Sr2Bi2Te5 (P-3m1)

Sr2Bi2Te5 was derived from Pb2Bi2Te5 (P-3m1) by replacing Pb by Sr.

We optimised the atoms and lattice with plane-wave rVV10 in our DFT code, keeping the symmetry. For comparison we relaxed it with r2SCAN+rVV10 (our DFT code).

Computing times, on virtual CPUs of a shared Intel Xeon (Granite Rapids) server
Method | k-points | One run
rVV10 (our DFT code) | 8×8×2 | 32 s on 1 CPU
r2SCAN+rVV10 (our DFT code) | 8×8×2 | 41 s on 2 CPUs
HSE06 (VASP) | 5×5×1 | not given
One run is the wall time to compute the 9-atom cell from scratch, at fixed geometry with those k-points, plus any analysis of its bands, orbitals and charges, which differs between methods.

A machine-learned potential finds that this structure, once disturbed, distorts and gains at least 145 meV per atom. The density of states is a broadened average over interpolated bands, and can be 20% or more from the value at the Fermi level itself. The geometry comes from the rVV10 functional, which tends to make lattice constants too large, by up to about 3%.

Property | Method and value
Formation energy (eV/atom) | rVV10 gives −0.606
Volume per atom (Å³) | rVV10 gives 38.20, r2SCAN+rVV10 gives 36.91
Density of states at E_F (states/eV per atom) | rVV10 gives 1.02, r2SCAN+rVV10 gives 0.96
Highest phonon at Γ (cm⁻¹) | rVV10 gives 131, r2SCAN+rVV10 gives 139

It has no band gap in rVV10, and the states at the Fermi level are mainly Te p.

At 0 K, rVV10 finds it unstable, with imaginary vibration at the zone centre (down to 33i cm⁻¹).

The crystal is trigonal, P-3m1 (No. 164), with a = 4.879 Å, c = 16.677 Å. Its sites are Te 2d (2/3, 1/3, 0.4210), 2d (1/3, 2/3, 0.2013), 1a (0, 0, 0); Sr 2c (0, 0, 0.3334); Bi 2d (2/3, 1/3, 0.1065).